Computed properties of CdSnS2 (I4/mcm)

The starting structure is that of InTe (I4/mcm), with In replaced by equal parts of Cd and Sn and Te replaced by S in one ordered arrangement.

GPAW relaxed the cell in PBEsol, with GPAW's PBE PAW data sets, plane waves to 550 eV, Gaussian smearing of 0.1 eV. That geometry also served for LAK (VASP). A copy was also relaxed with the machine-learned potential PET-MAD-S 1.6.

Computing times, on virtual CPUs of a shared server
Method | k-points | One run
PBEsol (GPAW) | 7×7×7 | 3.5 min on 2 CPUs
LAK (VASP) | 7×7×7 | not given
PET-MAD-S 1.6 | n/a | under 1 s on 1 CPU
One run is the wall time to compute the 8-atom cell from scratch, at fixed geometry with those k-points, plus any analysis of its bands, orbitals and charges, which differs between methods.

A machine-learned potential finds that this structure, once disturbed, distorts and gains at least 11 meV per atom. The density of states is a broadened average over interpolated bands, and can be 20% or more from the value at the Fermi level itself. The formation energy's elemental references include the S8 molecule.

{"space_group": "I4/mcm (No. 140)", "abc_angstrom": [8.307, 8.307, 6.341], "angles": [90, 90, 90], "sites": [["S", "8h", 0.1591, 0.3409, 0], ["Cd", "4a", 0, 0, 0.25], ["Sn", "4b", 0, 0.5, 0.25]]}

Property | Method and value
Formation energy (eV/atom) | PBEsol gives −0.040, PET-MAD-S 1.6 gives −0.132
Volume per atom (Å³) | PBEsol gives 27.35, PET-MAD-S 1.6 gives 31.56
Density of states within 0.4 eV of E_F (states/eV per atom) | PBEsol gives 0.34, LAK gives 0.30

It has no band gap in PBEsol, and the states at the Fermi level are mainly S p, Cd s and Sn s. PBE in the program VASP disagrees on the volume per atom, giving 34.33 Å³. Local-orbital PBE+D3 in the program CP2K has no result, as it relaxes the parent to another structure. Local-orbital PBEsol in the program SIESTA has no result, as its relaxation didn't settle in 14 steps.

At 0 K, PET-MAD-S 1.6 finds almost no stiffness against one strain.